Monoclinic Y6BS5 from first principles

The starting structure is a calculated one from the Alexandria database (agm006120999).

Structure relaxed by r2SCAN in our DFT code. Also run on that structure: the hybrid HSE06 (our DFT code). Relaxed separately: PBEsol (our DFT code) and the machine-learned potential SevenNet-l3i5.

Computing times, on virtual CPUs of a shared AMD EPYC server
Method | k-points | One run
r2SCAN (our DFT code) | 6×6×5 | 93 s on 1 CPU
r2SCAN (VASP) | 6×6×5 | not given
PBEsol (our DFT code) | 6×6×5 | 52 s on 1 CPU
r2SCAN+SOC (our DFT code) | 6×6×5 | 2 min on 2 CPUs
HSE06 (our DFT code) | 6×6×5 | 2.7 min on 8 CPUs
HISS (our DFT code) | 6×6×5 | 1.7 min on 8 CPUs
SevenNet-l3i5 | n/a | under 1 s on 1 CPU
One run is the wall time to compute the 12-atom cell from scratch, at fixed geometry with those k-points, plus any analysis of its bands, orbitals and charges, which differs between methods.

The formation energy's elemental references include the S8 molecule. HSE06 tends to make a metal's bands too wide and its moments too large, so a GGA is often nearer to measurement. The density of states is a broadened average over interpolated bands, and can be 20% or more from the value at the Fermi level itself.

The crystal is monoclinic, C2/m (No. 12), with a = 6.767 Å, b = 11.709 Å, c = 6.765 Å, β = 109.5°. Its sites are B 2a (0, 0, 0); S 2d (0, 1/2, 1/2), 4g (0, 0.3339, 0), 4h (0, 0.1717, 1/2); Y 4i (0.233, 0, 0.764), 8j (0.234, 0.1559, 0.235).

Property | Method and value
Formation energy (eV/atom) | r2SCAN gives −2.084, PBEsol gives −1.913, SevenNet-l3i5 gives −1.844
Volume per atom (Å³) | r2SCAN gives 21.06, PBEsol gives 20.23, SevenNet-l3i5 gives 20.80
Bulk modulus (GPa) | PBEsol gives 96, SevenNet-l3i5 gives 88
Density of states within 0.4 eV of E_F (states/eV per atom) | r2SCAN gives 0.33, HSE06 gives 0.29, PBEsol gives 0.33
Shear modulus (GPa) | PBEsol gives 62, SevenNet-l3i5 gives 42
Debye temperature from elasticity (K) | PBEsol gives 434, SevenNet-l3i5 gives 362
Highest phonon at Γ (cm⁻¹) | PBEsol gives 454, SevenNet-l3i5 gives 423

It has no band gap in r2SCAN, and the states at the Fermi level are mainly Y d. It has none in HSE06 or HISS either.

At 0 K, PBEsol finds no imaginary vibration at the zone centre.